Computed properties of MgCu2Sn (P4/mmm)

This crystal was built from MgAg2Sn (P4/mmm) by replacing Ag by Cu.

How was it computed?
Structure relaxed by r2SCAN in the program VASP. Relaxed separately: PBEsol (VASP), the machine-learned potential PET-OMAD-S and LDA (ABINIT).

Computing times, on virtual CPUs of a shared Intel Xeon server
Method | k-points | One run
r2SCAN (VASP) | 8×8×9 | not given
PBEsol (VASP) | 8×8×9 | not given
LDA (ABINIT) | 8×8×9 | 3.2 min on 8 CPUs
MS1 (VASP) | 8×8×9 | not given
PET-OMAD-S | n/a | under 1 s on 1 CPU
One run is the wall time to compute the 4-atom cell from scratch, at fixed geometry with those k-points, plus any analysis of its bands, orbitals and charges, which differs between methods.

A machine-learned potential finds that this structure, once disturbed, distorts and gains at least 14 meV per atom. The density of states is a broadened average over interpolated bands, and can be 20% or more from the value at the Fermi level itself.

What does the calculation predict?
Property | r2SCAN | PBEsol | PET-OMAD-S | LDA
Formation energy (eV/atom) | −0.003 | −0.049 | n/a | −0.027
Volume per atom (Å³) | 16.14 | 15.94 | 15.86 | 15.33
Bulk modulus (GPa) | n/a | 90 | 82 | n/a
Density of states at E_F (states/eV per atom) | 0.28 | 0.30 | n/a | 0.29
Shear modulus (GPa) | n/a | 30 | 30 | n/a
Debye temperature from elasticity (K) | n/a | 273 | 275 | n/a
Highest phonon at Γ (cm⁻¹) | n/a | 272 | 273 | n/a

It has no band gap in r2SCAN.

What is known of its stability?
At 0 K, PBEsol finds no imaginary vibration at the zone centre, though PET-OMAD-S finds it unstable, with imaginary vibration in a supercell of 32 atoms (down to 70i cm⁻¹).

Where are the atoms?
data_MgCu2Sn
_symmetry_space_group_name_H-M 'P4/mmm'
_symmetry_Int_Tables_number 123
_cell_length_a 4.184
_cell_length_b 4.184
_cell_length_c 3.686
_cell_angle_alpha 90
_cell_angle_beta 90
_cell_angle_gamma 90
loop_
_atom_site_label
_atom_site_fract_x
_atom_site_fract_y
_atom_site_fract_z
Mg1 0 0 0
Cu1 0 0.5 0.5
Sn1 0.5 0.5 0